Relaxed structures from a DFT study of interstitial O in MoS2 (P63/mmc)

They can include metastable forms and reference structures, such as a clean host or a free molecule. Learned potentials proposed many of the starting structures, and made any amorphous part.

A periodic cell (Mo18OS36, charge -2), relaxed in r2SCAN+rVV10:
55
Lattice="9.5196 0 0 4.7598 8.2442 0 0 0 12.4361" pbc="T T T"
O 14.257 8.219 0.025
S 7.961 0.906 1.539
S 4.76 6.472 1.524
S 1.575 0.915 1.551
S 4.763 0.931 1.581
S 3.186 3.667 1.58
S 6.341 3.666 1.58
S 9.521 3.661 1.565
S 7.931 6.418 1.565
S 11.108 6.417 1.566
Mo 9.517 1.821 3.116
Mo 7.93 4.578 3.115
Mo 11.103 4.576 3.115
Mo 6.333 7.336 3.113
Mo 9.515 7.331 3.115
Mo 12.698 7.333 3.111
Mo 3.164 1.83 3.151
Mo 6.35 1.832 3.151
Mo 4.76 4.59 3.15
S 1.577 0.913 4.681
S 4.763 0.91 4.686
S 7.944 0.914 4.676
S 3.168 3.676 4.683
S 6.359 3.676 4.683
S 9.522 3.671 4.668
S 4.762 6.43 4.673
S 7.937 6.414 4.665
S 11.101 6.412 4.664
S 7.922 4.57 7.747
S 11.111 4.568 7.746
S 9.516 7.333 7.742
S 12.701 7.332 7.746
S 3.176 1.831 7.764
S 6.343 1.83 7.764
S 9.517 1.816 7.756
S 4.757 4.574 7.761
S 6.336 7.331 7.753
Mo 1.582 0.912 9.318
Mo 4.764 0.913 9.313
Mo 7.945 0.907 9.317
Mo 3.175 3.668 9.313
Mo 6.35 3.666 9.313
Mo 9.52 3.656 9.284
Mo 4.76 6.423 9.313
Mo 7.93 6.413 9.28
Mo 11.116 6.415 9.275
S 11.096 4.581 10.849
S 9.519 7.313 10.849
S 3.172 1.828 10.862
S 6.347 1.826 10.863
S 9.518 1.791 10.892
S 4.757 4.582 10.863
S 7.937 4.579 10.85
S 6.324 7.334 10.884
S 12.705 7.33 10.881

A periodic cell (Mo18OS36), relaxed in r2SCAN+rVV10:
55
Lattice="9.5196 0 0 4.7598 8.2442 0 0 0 12.4361" pbc="T T T"
O 4.742 6.44 0.34
S 1.591 0.943 1.606
S 7.935 0.944 1.603
S 4.765 0.958 1.602
S 3.186 3.709 1.608
S 6.339 3.709 1.603
S 9.519 3.701 1.597
S 7.925 6.459 1.607
S 11.118 6.459 1.609
S 4.757 6.448 1.815
Mo 3.164 1.873 3.156
Mo 6.356 1.874 3.157
Mo 9.519 1.863 3.155
Mo 4.759 4.566 3.21
Mo 7.929 4.617 3.155
Mo 11.104 4.615 3.154
Mo 6.384 7.387 3.206
Mo 9.518 7.355 3.156
Mo 12.649 7.389 3.209
S 1.592 0.983 4.731
S 4.765 0.957 4.701
S 7.934 0.986 4.732
S 3.146 3.685 4.732
S 6.376 3.686 4.732
S 9.52 3.7 4.702
S 7.961 6.438 4.73
S 11.079 6.434 4.732
S 4.761 6.45 4.732
S 3.176 1.859 7.691
S 6.34 1.859 7.691
S 9.518 1.866 7.694
S 4.758 4.605 7.686
S 7.935 4.606 7.694
S 11.099 4.606 7.694
S 6.348 7.358 7.685
S 9.519 7.363 7.69
S 12.688 7.358 7.685
Mo 1.591 0.951 9.238
Mo 7.931 0.95 9.239
Mo 3.173 3.692 9.239
Mo 6.349 3.692 9.24
Mo 4.762 6.444 9.237
Mo 7.94 6.444 9.238
Mo 11.104 6.444 9.239
Mo 4.761 0.948 9.251
Mo 9.521 3.695 9.252
S 3.17 1.861 10.803
S 6.346 1.861 10.803
S 9.519 1.854 10.803
S 4.758 4.593 10.772
S 7.928 4.611 10.803
S 11.108 4.61 10.804
S 6.36 7.364 10.772
S 9.518 7.355 10.803
S 12.676 7.364 10.772

A periodic cell (Mo18OS36, charge -1, atomic moments summing to 0.8 μB), relaxed in r2SCAN+rVV10:
55
Lattice="9.5196 0 0 4.7598 8.2442 0 0 0 12.4361" pbc="T T T"
O 14.246 8.199 0.043
S 1.62 0.942 1.601
S 4.758 0.926 1.584
S 7.947 0.917 1.568
S 3.178 3.662 1.579
S 6.338 3.662 1.57
S 9.518 3.658 1.569
S 7.929 6.416 1.568
S 11.101 6.412 1.569
S 4.761 6.463 1.551
Mo 6.346 1.835 3.144
Mo 9.523 1.827 3.131
Mo 4.76 4.588 3.132
Mo 7.925 4.576 3.117
Mo 11.101 4.576 3.121
Mo 6.344 7.34 3.125
Mo 9.513 7.325 3.123
Mo 12.692 7.335 3.116
Mo 3.182 1.841 3.165
S 1.588 0.918 4.697
S 4.772 0.904 4.695
S 7.937 0.915 4.682
S 3.173 3.688 4.69
S 6.343 3.672 4.68
S 9.515 3.67 4.676
S 4.759 6.424 4.673
S 7.933 6.407 4.673
S 11.1 6.409 4.671
S 7.936 4.573 7.747
S 11.107 4.557 7.736
S 6.342 7.332 7.747
S 9.508 7.342 7.73
S 12.694 7.329 7.73
S 3.177 1.835 7.758
S 6.348 1.837 7.755
S 9.521 1.82 7.757
S 4.765 4.576 7.753
Mo 1.588 0.911 9.316
Mo 4.766 0.92 9.305
Mo 7.936 0.905 9.306
Mo 3.178 3.669 9.306
Mo 6.355 3.669 9.311
Mo 9.522 3.658 9.296
Mo 4.757 6.419 9.299
Mo 7.935 6.412 9.283
Mo 11.098 6.406 9.258
S 11.102 4.586 10.847
S 9.523 7.319 10.843
S 12.656 7.301 10.829
S 3.179 1.834 10.861
S 6.351 1.829 10.861
S 9.518 1.8 10.872
S 4.761 4.587 10.86
S 7.942 4.585 10.856
S 6.341 7.322 10.858

A periodic cell (Mo38OS76), relaxed in r2SCAN+rVV10:
115
Lattice="-11.1062 -8.2442 0 1.5866 -13.7404 0 -3.1732 -5.4962 12.4361" pbc="T T T"
O -0.01 -1.833 0.364
S -7.937 -21.082 1.603
S -9.519 -18.327 1.572
S -6.345 -18.318 1.563
S -7.936 -15.563 1.563
S -4.754 -15.562 1.563
S -1.564 -15.559 1.605
S -9.535 -12.802 1.605
S -6.357 -12.81 1.573
S -3.166 -12.821 1.573
S 0.006 -12.839 1.605
S -7.953 -10.064 1.603
S -4.764 -10.071 1.563
S -1.582 -10.074 1.564
S -6.352 -7.325 1.572
S -3.17 -7.317 1.563
S 0.001 -7.314 1.573
S -4.747 -4.567 1.573
S -1.57 -4.558 1.605
S -11.106 -10.071 1.832
Mo -6.348 -20.14 3.133
Mo -7.93 -17.398 3.117
Mo -4.76 -17.396 3.118
Mo -9.513 -14.651 3.134
Mo -6.346 -14.652 3.118
Mo -3.176 -14.654 3.135
Mo -4.758 -11.902 3.121
Mo -1.583 -11.896 3.134
Mo -6.342 -9.159 3.133
Mo -3.173 -9.154 3.115
Mo 0 -9.152 3.12
Mo -4.76 -6.407 3.12
Mo -1.593 -6.406 3.134
Mo -9.519 -20.144 3.15
Mo -0.043 -14.624 3.22
Mo -11.105 -11.952 3.22
Mo -7.931 -11.903 3.151
Mo -9.475 -9.128 3.217
Mo -3.174 -3.658 3.151
S -7.921 -21.015 4.728
S -9.517 -18.297 4.681
S -6.343 -18.303 4.676
S -3.188 -18.321 4.681
S -11.105 -15.572 4.681
S -7.924 -15.574 4.676
S -4.77 -15.569 4.677
S -1.632 -15.579 4.729
S -9.483 -12.851 4.729
S -6.332 -12.827 4.682
S -3.177 -12.814 4.682
S -0.009 -12.77 4.729
S -11.104 -10.069 4.748
S -7.886 -10.083 4.728
S -4.748 -10.072 4.676
S -1.589 -10.058 4.676
S -6.34 -7.319 4.68
S -3.18 -7.331 4.676
S -1.621 -4.606 4.729
S -11.105 -22.9 7.747
S -9.521 -20.155 7.748
S -6.359 -20.148 7.735
S -11.097 -17.412 7.725
S -7.934 -17.403 7.744
S -4.771 -17.397 7.734
S -1.587 -17.394 7.726
S -12.686 -14.655 7.711
S -9.507 -14.654 7.735
S -6.347 -14.657 7.747
S -3.176 -14.658 7.745
S -11.096 -11.901 7.736
S -7.931 -11.91 7.746
S -4.763 -11.923 7.734
S -1.586 -11.923 7.735
S -9.521 -9.159 7.747
S -6.356 -9.166 7.726
S -3.174 -9.17 7.709
S -4.767 -6.409 7.709
Mo -9.519 -23.817 9.301
Mo -11.107 -21.07 9.301
Mo -7.934 -21.068 9.301
Mo -12.692 -18.326 9.27
Mo -9.52 -18.321 9.297
Mo -6.348 -18.32 9.296
Mo -3.177 -18.317 9.27
Mo -11.101 -15.573 9.271
Mo -7.932 -15.573 9.301
Mo -4.761 -15.573 9.3
Mo -1.587 -15.574 9.296
Mo -12.69 -12.822 9.271
Mo -9.518 -12.825 9.296
Mo -6.346 -12.826 9.301
Mo -3.174 -12.827 9.296
Mo -7.932 -10.076 9.297
Mo -4.761 -10.082 9.27
Mo -6.352 -7.327 9.27
Mo -3.174 -7.329 9.259
S -6.338 -20.156 10.847
S -12.696 -20.145 10.847
S -11.118 -17.4 10.838
S -4.754 -17.411 10.847
S -1.588 -17.418 10.838
S -12.683 -14.652 10.8
S -9.528 -14.66 10.847
S -11.113 -11.916 10.847
S -4.758 -11.901 10.847
S -6.335 -9.155 10.838
S -3.174 -9.174 10.8
S -4.771 -6.407 10.799
S -11.109 -22.904 10.857
S -7.93 -22.902 10.857
S -9.521 -20.151 10.857
S -7.935 -17.407 10.855
S -6.346 -14.658 10.858
S -3.172 -14.658 10.855
S -7.933 -11.908 10.855

A periodic cell (Mo18OS36), relaxed in HSE06:
55
Lattice="9.5196 0 0 4.7598 8.2442 0 0 0 12.4361" pbc="T T T"
O 4.75 6.442 0.356
S 1.591 0.942 1.626
S 7.931 0.944 1.623
S 4.763 0.957 1.623
S 3.185 3.707 1.627
S 6.337 3.706 1.623
S 9.518 3.7 1.618
S 7.925 6.459 1.626
S 11.116 6.458 1.628
S 4.759 6.448 1.817
Mo 3.161 1.872 3.155
Mo 6.355 1.873 3.156
Mo 9.516 1.86 3.152
Mo 4.758 4.565 3.204
Mo 7.926 4.617 3.152
Mo 11.103 4.614 3.152
Mo 6.382 7.385 3.201
Mo 9.517 7.352 3.154
Mo 12.649 7.387 3.203
S 1.591 0.984 4.707
S 4.764 0.956 4.677
S 7.932 0.986 4.708
S 3.144 3.684 4.708
S 6.376 3.684 4.709
S 9.518 3.7 4.677
S 4.761 6.449 4.702
S 7.963 6.437 4.707
S 11.077 6.434 4.707
S 3.177 1.859 7.714
S 6.341 1.859 7.715
S 9.518 1.865 7.717
S 4.758 4.607 7.711
S 7.936 4.607 7.717
S 11.1 4.606 7.717
S 6.347 7.358 7.71
S 9.519 7.363 7.714
S 12.69 7.358 7.71
Mo 1.593 0.951 9.241
Mo 7.933 0.951 9.242
Mo 3.175 3.694 9.242
Mo 6.35 3.694 9.243
Mo 4.763 6.445 9.243
Mo 7.94 6.446 9.241
Mo 11.106 6.446 9.241
Mo 4.763 0.949 9.252
Mo 9.522 3.696 9.252
S 3.171 1.861 10.782
S 6.347 1.861 10.782
S 9.52 1.855 10.782
S 4.758 4.595 10.761
S 7.929 4.612 10.782
S 11.108 4.611 10.782
S 6.359 7.364 10.761
S 9.519 7.355 10.782
S 12.677 7.364 10.76

A periodic cell (Mo18OS36, charge -2), relaxed in HSE06:
55
Lattice="9.5196 0 0 4.7598 8.2442 0 0 0 12.4361" pbc="T T T"
O 14.257 8.219 0.025
S 4.758 6.471 1.542
S 1.574 0.914 1.57
S 4.762 0.93 1.599
S 7.959 0.904 1.558
S 3.184 3.666 1.599
S 6.34 3.665 1.599
S 9.52 3.66 1.584
S 7.93 6.417 1.584
S 11.107 6.416 1.585
Mo 9.517 1.821 3.116
Mo 7.93 4.577 3.115
Mo 11.103 4.576 3.115
Mo 6.332 7.336 3.113
Mo 9.515 7.331 3.115
Mo 12.698 7.333 3.111
Mo 3.164 1.83 3.151
Mo 6.35 1.832 3.151
Mo 4.76 4.589 3.15
S 9.521 3.67 4.65
S 7.936 6.413 4.646
S 11.1 6.41 4.645
S 1.576 0.912 4.662
S 4.761 0.909 4.667
S 7.943 0.913 4.658
S 3.166 3.675 4.664
S 6.358 3.675 4.665
S 4.76 6.428 4.655
S 3.178 1.833 7.783
S 6.344 1.831 7.782
S 9.519 1.817 7.775
S 4.759 4.575 7.779
S 7.924 4.571 7.766
S 11.113 4.569 7.764
S 6.337 7.332 7.771
S 9.518 7.334 7.761
S 12.703 7.333 7.764
Mo 1.582 0.912 9.318
Mo 4.764 0.913 9.313
Mo 7.945 0.907 9.317
Mo 3.175 3.668 9.313
Mo 6.35 3.666 9.313
Mo 9.52 3.657 9.284
Mo 4.76 6.423 9.313
Mo 7.93 6.413 9.28
Mo 11.116 6.415 9.275
S 3.173 1.829 10.844
S 6.349 1.827 10.844
S 4.759 4.584 10.844
S 7.939 4.581 10.831
S 11.098 4.582 10.831
S 9.52 7.314 10.83
S 9.519 1.792 10.873
S 6.326 7.335 10.865
S 12.706 7.331 10.863

A periodic cell (Mo18OS36, charge -1, net moment 1 μB), relaxed in HSE06:
55
Lattice="9.5196 0 0 4.7598 8.2442 0 0 0 12.4361" pbc="T T T"
O 14.245 8.195 0.046
S 1.62 0.941 1.625
S 4.757 0.926 1.61
S 7.943 0.916 1.599
S 3.178 3.661 1.606
S 6.337 3.661 1.598
S 9.518 3.657 1.594
S 7.927 6.416 1.593
S 11.101 6.412 1.594
S 4.759 6.456 1.585
Mo 6.346 1.833 3.15
Mo 9.522 1.827 3.137
Mo 4.759 4.589 3.139
Mo 7.925 4.576 3.123
Mo 11.099 4.576 3.127
Mo 6.344 7.338 3.131
Mo 9.511 7.324 3.128
Mo 12.689 7.332 3.125
Mo 3.18 1.839 3.17
S 1.587 0.917 4.682
S 4.771 0.903 4.68
S 7.937 0.915 4.669
S 3.171 3.688 4.675
S 6.345 3.672 4.666
S 9.514 3.67 4.661
S 4.759 6.425 4.661
S 7.933 6.407 4.659
S 11.099 6.409 4.657
S 9.509 7.344 7.745
S 12.695 7.33 7.746
S 3.178 1.835 7.772
S 6.349 1.838 7.769
S 9.521 1.82 7.768
S 4.765 4.577 7.768
S 7.934 4.573 7.761
S 11.109 4.558 7.751
S 6.342 7.332 7.76
Mo 1.591 0.913 9.307
Mo 4.768 0.922 9.299
Mo 7.936 0.907 9.299
Mo 3.18 3.669 9.3
Mo 6.355 3.669 9.304
Mo 9.523 3.657 9.289
Mo 4.758 6.419 9.293
Mo 7.935 6.413 9.277
Mo 11.1 6.408 9.254
S 3.18 1.834 10.835
S 6.352 1.83 10.835
S 9.52 1.806 10.84
S 4.762 4.588 10.834
S 7.943 4.585 10.828
S 11.102 4.588 10.82
S 6.344 7.323 10.829
S 9.524 7.319 10.816
S 12.656 7.302 10.804

A periodic cell (Mo18OS36), relaxed in DD-RSH-CAM:
55
Lattice="9.5196 0 0 4.7598 8.2442 0 0 0 12.4361" pbc="T T T"
O 4.751 6.443 0.364
S 1.592 0.944 1.623
S 7.931 0.945 1.62
S 4.764 0.957 1.622
S 3.185 3.705 1.624
S 6.338 3.705 1.62
S 9.518 3.7 1.615
S 7.927 6.46 1.624
S 11.115 6.458 1.625
S 4.759 6.448 1.813
Mo 9.516 1.86 3.15
Mo 7.926 4.617 3.149
Mo 11.103 4.614 3.149
Mo 3.161 1.872 3.153
Mo 6.355 1.873 3.154
Mo 4.758 4.565 3.199
Mo 6.382 7.385 3.195
Mo 9.516 7.352 3.152
Mo 12.649 7.387 3.197
S 1.591 0.984 4.704
S 4.764 0.956 4.675
S 7.932 0.986 4.705
S 3.145 3.685 4.705
S 6.376 3.685 4.706
S 9.519 3.7 4.675
S 4.76 6.45 4.697
S 7.962 6.437 4.704
S 11.078 6.434 4.704
S 3.177 1.859 7.717
S 6.341 1.859 7.718
S 9.518 1.865 7.72
S 4.758 4.607 7.714
S 7.935 4.607 7.72
S 11.1 4.606 7.719
S 6.347 7.358 7.713
S 9.519 7.363 7.716
S 12.69 7.358 7.713
Mo 1.593 0.95 9.244
Mo 7.933 0.951 9.245
Mo 3.176 3.694 9.245
Mo 6.35 3.694 9.246
Mo 4.763 6.445 9.246
Mo 7.939 6.447 9.244
Mo 11.106 6.446 9.244
Mo 4.763 0.949 9.254
Mo 9.523 3.697 9.254
S 3.171 1.861 10.784
S 6.347 1.861 10.784
S 9.52 1.855 10.784
S 4.758 4.596 10.765
S 7.929 4.612 10.784
S 11.108 4.611 10.784
S 6.358 7.363 10.765
S 9.519 7.355 10.784
S 12.679 7.362 10.765

A periodic cell (Mo18OS36, charge -2), relaxed in DD-RSH-CAM:
55
Lattice="9.5196 0 0 4.7598 8.2442 0 0 0 12.4361" pbc="T T T"
O 14.257 8.219 0.025
S 4.759 6.471 1.543
S 1.574 0.914 1.57
S 4.762 0.93 1.6
S 7.96 0.905 1.558
S 3.185 3.666 1.599
S 6.34 3.665 1.599
S 9.52 3.66 1.584
S 7.93 6.417 1.584
S 11.107 6.416 1.585
Mo 9.517 1.821 3.116
Mo 7.929 4.577 3.115
Mo 11.103 4.576 3.115
Mo 6.332 7.336 3.113
Mo 9.515 7.331 3.115
Mo 12.698 7.333 3.111
Mo 3.164 1.83 3.151
Mo 6.35 1.832 3.151
Mo 4.76 4.589 3.15
S 9.521 3.67 4.649
S 7.936 6.413 4.646
S 11.1 6.411 4.645
S 1.576 0.912 4.662
S 4.761 0.909 4.667
S 7.943 0.913 4.657
S 3.167 3.676 4.664
S 6.358 3.675 4.664
S 4.761 6.429 4.654
S 3.178 1.833 7.784
S 6.344 1.831 7.783
S 9.519 1.817 7.775
S 4.759 4.575 7.78
S 7.923 4.571 7.766
S 11.112 4.569 7.765
S 6.337 7.332 7.772
S 9.518 7.334 7.761
S 12.703 7.333 7.765
Mo 1.582 0.912 9.318
Mo 4.764 0.913 9.313
Mo 7.945 0.907 9.317
Mo 3.176 3.668 9.313
Mo 6.35 3.666 9.313
Mo 9.52 3.657 9.284
Mo 4.76 6.424 9.313
Mo 7.93 6.414 9.28
Mo 11.116 6.415 9.275
S 3.173 1.829 10.843
S 6.349 1.827 10.844
S 4.758 4.584 10.844
S 7.939 4.58 10.831
S 11.097 4.582 10.83
S 9.52 7.314 10.829
S 9.519 1.792 10.872
S 6.326 7.335 10.865
S 12.706 7.331 10.862

A periodic cell (Mo18OS36, charge -1, net moment 1 μB), relaxed in DD-RSH-CAM:
55
Lattice="9.5196 0 0 4.7598 8.2442 0 0 0 12.4361" pbc="T T T"
O 14.246 8.197 0.044
S 1.62 0.941 1.626
S 4.758 0.927 1.611
S 7.943 0.915 1.601
S 3.179 3.661 1.608
S 6.337 3.662 1.6
S 9.518 3.658 1.595
S 7.927 6.416 1.594
S 11.101 6.413 1.595
S 4.758 6.454 1.588
Mo 6.346 1.833 3.15
Mo 9.522 1.828 3.138
Mo 4.759 4.589 3.142
Mo 7.925 4.576 3.124
Mo 11.099 4.576 3.128
Mo 6.343 7.338 3.133
Mo 9.511 7.324 3.129
Mo 12.689 7.331 3.126
Mo 3.18 1.839 3.17
S 1.587 0.918 4.682
S 4.771 0.903 4.68
S 7.938 0.915 4.669
S 3.17 3.688 4.675
S 6.346 3.672 4.667
S 9.515 3.67 4.661
S 4.76 6.425 4.662
S 7.933 6.407 4.66
S 11.098 6.409 4.658
S 9.509 7.343 7.745
S 12.695 7.329 7.745
S 3.178 1.835 7.771
S 6.348 1.837 7.769
S 9.521 1.82 7.767
S 4.765 4.576 7.768
S 7.934 4.573 7.76
S 11.11 4.558 7.75
S 6.341 7.332 7.76
Mo 1.591 0.914 9.305
Mo 4.768 0.922 9.298
Mo 7.936 0.907 9.297
Mo 3.181 3.669 9.3
Mo 6.355 3.669 9.303
Mo 9.523 3.658 9.287
Mo 4.758 6.418 9.292
Mo 7.935 6.413 9.277
Mo 11.1 6.408 9.253
S 3.179 1.833 10.834
S 6.352 1.829 10.834
S 9.52 1.808 10.836
S 4.762 4.587 10.833
S 7.943 4.585 10.827
S 11.102 4.587 10.819
S 6.344 7.324 10.826
S 9.524 7.319 10.815
S 12.657 7.302 10.803
